Relaxed structures: TiSi6C7

The amount of B in TiSi6C7 was varied, by putting it in place of one C atom (site 2 of 4) in cells of 28 and 14 atoms. In each cell the atoms and the lattice relaxed.

TiSi6C7 (Imm2), relaxed in r2SCAN:
{"group": "Imm2", "cell": {"a": 3.105, "b": 21.963, "c": 4.4}, "sites": [["C", "2b", 0, 0.5, 0.9669], ["C", "4d", 0, 0.0777, 0.0076], ["C", "4d", 0, 0.2156, 0.0021], ["C", "4d", 0, 0.3556, 0.0039], ["Si", "4d", 0, 0.1455, 0.7511], ["Si", "4d", 0, 0.2853, 0.7512], ["Si", "4d", 0, 0.4255, 0.7488], ["Ti", "2a", 0, 0, 0.7537]]}

B substituting for C (site 2 of 4) in TiSi6C7 (Imm2), 7.14% B, relaxed in r2SCAN:
28
Lattice="3.1081 -0.0042 -4.4494 3.1071 0.0039 4.4487 -1.5529 -11.0379 -2.2345" pbc="T T T"
C 3.114 -11.029 -4.308
Si 3.078 -6.305 -3.423
Si -0.005 -9.423 -3.331
Si 3.114 -9.413 -3.331
Si 3.114 -3.195 -3.335
Ti 3.109 -0.028 -3.336
C 1.554 -9.33 -2.272
C 1.558 -6.281 -2.232
B 4.668 -6.281 -2.201
C 1.555 -3.18 -2.245
C 1.549 -0.011 -2.075
Ti 1.553 -11.034 -1.131
Si 4.661 -7.905 -1.116
Si 1.553 -7.844 -1.134
Si 1.554 -4.724 -1.13
Si 4.66 -4.671 -1.12
Si 1.553 -1.642 -1.103
Si 4.663 -1.616 -1.102
C 0.008 -7.881 -0.022
C 3.102 -7.887 -0.023
C 0.008 -4.725 -0.008
C 3.102 -4.723 -0.008
C 0.001 -1.712 -0.036
C 3.107 -1.7 -0.032
Si 3.132 -6.303 1.025
Si 3.102 -3.187 1.114
C 1.554 -9.384 2.188
C 1.552 -3.124 2.211

B substituting for C (site 2 of 4) in TiSi6C7 (Imm2), 7.14% B, relaxed in PBEsol:
28
Lattice="3.1044 -0.0049 -4.4437 3.1025 0.0045 4.4424 -1.5506 -11.0295 -2.233" pbc="T T T"
C 3.11 -11.019 -4.314
Si 3.073 -6.301 -3.415
Si -0.005 -9.42 -3.332
Si 3.11 -9.409 -3.331
Si 3.11 -3.192 -3.329
Ti 3.105 -0.03 -3.338
C 1.552 -9.327 -2.269
C 1.557 -6.276 -2.229
B 4.662 -6.277 -2.2
C 1.553 -3.178 -2.24
C 1.546 -0.012 -2.082
Ti 1.551 -11.024 -1.138
Si 4.655 -7.903 -1.114
Si 1.551 -7.838 -1.132
Si 1.552 -4.721 -1.128
Si 4.654 -4.666 -1.117
Si 1.551 -1.638 -1.105
Si 4.656 -1.61 -1.103
C 0.008 -7.874 -0.021
C 3.098 -7.882 -0.023
C 0.008 -4.721 -0.006
C 3.098 -4.718 -0.006
C 0.001 -1.707 -0.035
C 3.103 -1.694 -0.031
Si 3.129 -6.299 1.026
Si 3.097 -3.183 1.115
C 1.552 -9.382 2.184
C 1.55 -3.119 2.21

B substituting for C (site 2 of 4) in TiSi6C7 (Imm2), 14.3% B, relaxed in r2SCAN:
14
Lattice="-3.0915 0 0 0 -0.014 -4.526 1.5457 -11.0794 -2.2976" pbc="T T T"
Si -1.546 -7.981 -5.674
C 0 -7.968 -4.576
C 0 -1.714 -4.561
C 0 -4.703 -4.542
C 0 -11.084 -4.405
Si 0 -6.342 -3.598
Si 0 -9.482 -3.404
Si 0 -3.191 -3.385
Ti 0 -0.032 -3.389
C -1.546 -9.428 -2.332
C -1.546 -3.133 -2.281
B -1.546 -6.304 -2.234
Si -1.546 -4.665 -1.135
Si -1.546 -1.622 -1.118

B substituting for C (site 2 of 4) in TiSi6C7 (Imm2), 14.3% B, relaxed in PBEsol:
14
Lattice="-3.0851 0 0 0 -0.0146 -4.522 1.5425 -11.0647 -2.2973" pbc="T T T"
Si -1.543 -7.974 -5.668
C 0 -7.959 -4.57
C 0 -1.709 -4.556
C 0 -4.697 -4.535
C 0 -11.068 -4.413
Si 0 -6.334 -3.595
Si 0 -9.473 -3.404
Si 0 -3.186 -3.38
Ti 0 -0.033 -3.391
C -1.543 -9.421 -2.329
C -1.543 -3.127 -2.277
B -1.543 -6.297 -2.234
Si -1.543 -4.658 -1.134
Si -1.543 -1.616 -1.12
